Y2ScAu2 (P4/mbm)

The starting structure is a calculated one from the Alexandria database (agm003015939).

Structure relaxed by r2SCAN in our DFT code. Also run on that structure: the hybrid HSE06 (our DFT code) and r2SCAN+SOC (our DFT code). Relaxed separately: PBEsol (our DFT code).

Computing times, on virtual CPUs of a shared AMD EPYC server
Method | k-points | One run
r2SCAN (our DFT code) | 4×4×9 | 62 s on 1 CPU
r2SCAN (VASP) | 4×4×9 | not given
PBEsol (our DFT code) | 4×4×9 | 38 s on 1 CPU
r2SCAN+SOC (our DFT code) | 4×4×9 | 71 s on 2 CPUs
HSE06 (our DFT code) | 4×4×9 | 59 s on 6 CPUs
HSE12 (our DFT code) | 4×4×9 | 67 s on 6 CPUs
One run is the wall time to compute the 10-atom cell from scratch, at fixed geometry with those k-points, plus any analysis of its bands, orbitals and charges, which differs between methods.

HSE06 tends to make a metal's bands too wide and its moments too large, so a GGA is often nearer to measurement. The density of states is a broadened average over interpolated bands, and can be 20% or more from the value at the Fermi level itself.

The crystal is tetragonal (P4/mbm). Its primitive cell in fractional coordinates:
a, b, c = 8, 8, 3.754 Å; α, β, γ = 90°, 90°, 90°
Sc 0 0 0.5
Sc 0.5 0.5 0.5
Y 0.1645 0.6645 0
Y 0.8355 0.3355 0
Y 0.3355 0.1645 0
Y 0.6645 0.8355 0
Au 0.3642 0.8642 0.5
Au 0.6358 0.1358 0.5
Au 0.1358 0.3642 0.5
Au 0.8642 0.6358 0.5

Method | Formation energy (eV/atom) | Volume per atom (Å³) | Density of states at E_F (states/eV per atom)
r2SCAN | −0.765 | 24.02 | 1.38
HSE06 | n/a | n/a | 1.12
PBEsol | −0.701 | 23.24 | 1.40
r2SCAN+SOC | n/a | n/a | 1.22

It has no band gap in r2SCAN, and the states at the Fermi level are mainly Y d and Sc d. It has none in HSE06 or HSE12 either.

At 0 K, PBEsol finds almost no stiffness against one strain.